Ni3Cu3Al2 (P3m1)

The starting structure is that of Cu (P6_3/mmc), with 3/8 of the Cu replaced by Ni and 1/4 of the Cu replaced by Al in one ordered arrangement.

How was it computed?
We optimised the atoms and lattice with plane-wave r2SCAN in VASP, keeping the symmetry. We then ran PBEsol+SOC (VASP) on the result. For comparison we relaxed it with PBEsol (VASP) and the machine-learned potential PET-OMat-S.

Computing times, on virtual CPUs of a shared Intel Xeon server
Method | k-points | One run
r2SCAN (VASP) | 15×15×2 | not given
PBEsol (VASP) | 15×15×2 | not given
PBEsol+SOC (VASP) | 15×15×2 | not given
revTPSS (VASP) | 15×15×2 | not given
MS-PBEl (VASP) | 15×15×2 | not given
PET-OMat-S | n/a | under 1 s on 1 CPU
PBEsol+DMFT (w2dynamics) | 18×18×2 | 9.8 min on 16 CPUs
One run is the wall time to compute the 8-atom cell from scratch, at fixed geometry with those k-points, plus any analysis of its bands, orbitals and charges, which differs between methods. DMFT's k-points and times are for primitive cells, which can have fewer atoms, and one run covers its bands and all the iterations of its loop.

r2SCAN tends to overstate a metal's moments. The density of states is a broadened average over interpolated bands, and can be 20% or more from the value at the Fermi level itself. Bulk Ni3Cu3Al2 was computed with parallel spins. At its relaxed geometry under PBEsol, one antiparallel start ends about 15 meV per magnetic atom higher, and no other order was tried. That test may not hold for r2SCAN, which finds much larger moments. The k-mesh alone can make changes of about 3% in the density of states, so its trend here is hardly resolved.

Where are the atoms?
The crystal is trigonal (P3m1). Its primitive cell in POSCAR format:
Ni3Cu3Al2
1.0
2.6143 0 0
-1.3071 2.264 0
0 0 16.0684
Al Ni Cu
2 3 3
Direct
0 0 0.0082
0.3333 0.6667 0.6226
0.3333 0.6667 0.128
0 0 0.25
0.6667 0.3333 0.368
0 0 0.494
0 0 0.7508
0.6667 0.3333 0.8784

What does the calculation predict?
Property | Method and value
Formation energy (eV/atom) | r2SCAN gives −0.051, PBEsol gives −0.046, PET-OMat-S gives −0.051
Bulk modulus (GPa) | PET-OMat-S gives 143
Density of states within 0.4 eV of E_F (states/eV per atom) | r2SCAN gives 0.63, PBEsol gives 0.80, PBEsol+SOC gives 0.80

The hybrid HSE06 in the program VASP has no result, as it failed a test of convergence.

What is known of its stability?
At 0 K, PET-OMat-S finds no imaginary vibration at the zone centre.